Co4Pd4PtNi4 (I4/m)

Co4Pd4PtNi4 was modelled from Co4Pt5Ni4 (I4/m) by replacing 80% of the Pt by Pd in an ordered pattern.

PBEsol: plane-wave DFT (VASP), gave the structure
PET-OMat-S: machine-learned potential, relaxed for itself
r2SCAN: meta-GGA DFT (VASP), at the PBEsol geometry

Computing times, on virtual CPUs of a shared Intel Xeon server
Method | k-points | One run
PBEsol (VASP) | 8×8×8 | not given
r2SCAN (VASP) | 8×8×8 | not given
PET-OMat-S | n/a | under 1 s on 1 CPU
PBEsol+DMFT (w2dynamics) | 10×10×10 | 25 min on 16 CPUs
One run is the wall time to compute the 13-atom cell from scratch, at fixed geometry with those k-points, plus any analysis of its bands, orbitals and charges, which differs between methods. DMFT's k-points and times are for primitive cells, which can have fewer atoms, and one run covers its bands and all the iterations of its loop.

The density of states is a broadened average over interpolated bands, and can be 20% or more from the value at the Fermi level itself. The spins were started parallel, and another order may lie lower.

Tetragonal, I4/m (No. 87), with a = 9.329 Å, c = 3.646 Å
Co 8h (0.163, 0.235, 0)
Ni 8h (0.387, 0.070, 0)
Pt 2a (0, 0, 0)
Pd 8h (0.296, 0.464, 0)

At 0 K, PET-OMat-S finds no imaginary vibration in a supercell of 26 atoms. In PBEsol it is unstable against its elements.

Property | Method and value
Formation energy (eV/atom) | PBEsol gives 0.044, PET-OMat-S gives 0.034
Spin moment per atom (μB) | PBEsol gives 0.90, r2SCAN gives 0.98
Volume per atom (Å³) | PBEsol gives 12.20, PET-OMat-S gives 12.73
Bulk modulus (GPa) | PET-OMat-S gives 172
Density of states within 0.4 eV of E_F (states/eV per atom) | PBEsol gives 1.21, r2SCAN gives 0.90

It has no band gap in PBEsol, and the states at the Fermi level are mainly Co d and Ni d. Dynamical mean-field theory (PBEsol+DMFT in w2dynamics; U = 7.3 eV and J = 0.88 eV on Co d; U = 8.5 eV and J = 0.93 eV on Ni d; U = 5.1 eV and J = 0.7 eV on Pd d) describes the paramagnet at 600 K. Such results depend on U and J. The paramagnet is a metal whose quasiparticles are damped, so its mass enhancement is rough. It has a mass enhancement of 4.1 and unscreened d moments of up to 1.6 μB.